Relaxed structures: CoSb2O6

One point defect at a time was put into CoSb2O6: Sb vacancy; Co-on-Sb antisite. The perfect cell has 27 atoms. Its lattice was held, and the atoms relaxed.

CoSb2O6 (P-31m), spin-polarized, not the ground state, relaxed in WC (SIESTA):
{"group": "P-31m", "cell": {"a": 5.275, "c": 4.338}, "sites": [["Co", "1a", 0, 0, 0], ["O", "6k", 0, 0.3426, 0.2488], ["Sb", "2d", "1/3", "2/3", 0.5]]}

A neutral Sb vacancy in CoSb2O6 (P-31m), 27-atom cell, spin-polarized, not the ground state, relaxed in r2SCAN (VASP):
{"group": "R32", "cell": {"a": 8.988, "c": 13.362}, "sites": [["Co", "9d", 0, 0.687, 0], ["O", "18f", 0.0803, 0.5578, 0.2554], ["O", "18f", 0.0947, 0.2153, 0.9083], ["O", "18f", 0.1015, 0.2219, 0.2504], ["Sb", "6c", 0, 0, 0.1727], ["Sb", "9e", 0, 0.314, 0.5]]}

A neutral Sb vacancy in CoSb2O6 (P-31m), 27-atom cell, spin-polarized, not the ground state, relaxed in PBEsol (VASP):
{"group": "R32", "cell": {"a": 9.003, "c": 13.222}, "sites": [["Co", "9d", 0, 0.6849, 0], ["O", "18f", 0.0814, 0.5599, 0.2554], ["O", "18f", 0.0962, 0.2164, 0.9096], ["O", "18f", 0.1034, 0.2225, 0.2523], ["Sb", "6c", 0, 0, 0.1726], ["Sb", "9e", 0, 0.3133, 0.5]]}

A neutral Sb vacancy in CoSb2O6 (P-31m), 27-atom cell, spin-polarized, not the ground state, relaxed in WC (SIESTA):
{"group": "R32", "cell": {"a": 9.137, "c": 13.015}, "sites": [["Co", "9e", 0, 0.6847, 0.5], ["O", "18f", 0.0859, 0.566, 0.7553], ["O", "18f", 0.097, 0.2168, 0.4122], ["O", "18f", 0.1047, 0.2232, 0.7563], ["Sb", "6c", 0, 0, 0.3265], ["Sb", "9d", 0, 0.3109, 0]]}

A neutral Co-on-Sb antisite in CoSb2O6 (P-31m), 27-atom cell, spin-polarized, not the ground state, relaxed in r2SCAN (VASP):
{"group": "R32", "cell": {"a": 8.988, "c": 13.362}, "sites": [["Co", "3b", 0, 0, 0.5], ["Co", "9d", 0, 0.6618, 0], ["O", "18f", 0.096, 0.2183, 0.9119], ["O", "18f", 0.1019, 0.2067, 0.5776], ["O", "18f", 0.1051, 0.2191, 0.2465], ["Sb", "6c", 0, 0, 0.1669], ["Sb", "9e", 0, 0.3214, 0.5]]}

A neutral Co-on-Sb antisite in CoSb2O6 (P-31m), 27-atom cell, spin-polarized, not the ground state, relaxed in PBEsol (VASP):
{"group": "R32", "cell": {"a": 9.003, "c": 13.222}, "sites": [["Co", "3b", 0, 0, 0.5], ["Co", "9d", 0, 0.6615, 0], ["O", "18f", 0.0982, 0.2195, 0.9131], ["O", "18f", 0.1018, 0.8946, 0.5787], ["O", "18f", 0.1072, 0.2204, 0.2483], ["Sb", "6c", 0, 0, 0.1669], ["Sb", "9e", 0, 0.3203, 0.5]]}

A neutral Co-on-Sb antisite in CoSb2O6 (P-31m), 27-atom cell, spin-polarized, not the ground state, relaxed in WC (SIESTA):
{"group": "R32", "cell": {"a": 9.137, "c": 13.015}, "sites": [["Co", "3a", 0, 0, 0], ["Co", "9e", 0, 0.6631, 0.5], ["O", "18f", 0.0988, 0.8943, 0.0803], ["O", "18f", 0.1014, 0.2214, 0.4162], ["O", "18f", 0.1079, 0.2207, 0.7509], ["Sb", "6c", 0, 0, 0.3338], ["Sb", "9d", 0, 0.3191, 0]]}
